Computed properties of C8H10ClNO (P-1)

This crystal was modelled from C8H10BrNO (P-1) by replacing Br by Cl.

The geometry is from HSE06+D3 (VASP, 520 eV cutoff) under symmetry constraints. Single-point runs followed with G0W0@r2SCAN (VASP).

Computing times, on virtual CPUs of a shared AMD EPYC server
Method | k-points | One run
HSE06+D3 (VASP) | 3×2×2 | not given
r2SCAN+D3(BJ) (our DFT code) | 5×3×3 | 1.9 min on 1 CPU
r2SCAN+D3(BJ)-ATM (our DFT code) | 5×3×3 | 52 s on 1 CPU
mTASK (VASP) | 5×3×3 | not given
DD-r2SCANH (our DFT code) | 3×2×2 | 71 s on 2 CPUs
G0W0@r2SCAN (VASP) | 2×1×1 | not given
evGW@r2SCAN (VASP) | 2×1×1 | not given
One run is the wall time to compute the 42-atom cell from scratch, at fixed geometry with those k-points, plus any analysis of its bands, orbitals and charges, which differs between methods. One run of DD-r2SCANH (our DFT code) leaves out the run for its permittivity. Semilocal runs correct the energies, forces and stresses of HSE06+D3 (VASP) for a coarse k-mesh, and a single run's time leaves them out.

The G0W0@r2SCAN gap is rough, as its basis and k-mesh aren't fully converged. HSE06+D3 (VASP): In tests on layered crystals, this functional mostly had a layer's own lattice within 1%, but put the layers 2 to 3% too far apart. The HSE06+D3 k-mesh is coarse, which can put its gap about 0.05 eV off.

The crystal is triclinic, P-1 (No. 2), with a = 5.106 Å, b = 8.930 Å, c = 9.261 Å, α = 76.3°, β = 74.3°, γ = 89.5°. Its sites are H 2i (0.965, 0.305, 0.077), 2i (0.656, 0.219, 0.189), 2i (0.720, 0.414, 0.146), 2i (0.613, 0.107, 0.450), 2i (0.204, 0.478, 0.193), 2i (0.374, 0.462, 0.418), 2i (0.169, 0.269, 0.663), 2i (0.251, 0.054, 0.054), 2i (0.208, 0.849, 0.103), 2i (0.066, 0.044, 0.827); C 2i (0.123, 0.826, 0.427), 2i (0.780, 0.184, 0.444), 2i (0.101, 0.708, 0.691), 2i (0.113, 0.393, 0.299), 2i (0.209, 0.382, 0.426), 2i (0.093, 0.274, 0.563), 2i (0.256, 0.943, 0.283), 2i (0.155, 0.953, 0.144); N 2i (0.800, 0.306, 0.173); O 2i (0.447, 0.028, 0.278); Cl 2i (0.676, 0.652, 0.097).

Property | HSE06+D3 | G0W0@r2SCAN
Band gap (eV) | 3.98 | 5.48
Volume per atom (Å³) | 9.39 | n/a
Harmonic-mean electron mass (m_e) | 3.251 | n/a

In HSE06+D3 the gap is direct. evGW@r2SCAN tends to overestimate gaps. The self-consistent evGW@r2SCAN in the program VASP gives a band gap of 6.23 eV.

At 0 K, rVV10 in our DFT code finds no imaginary vibration at the zone centre.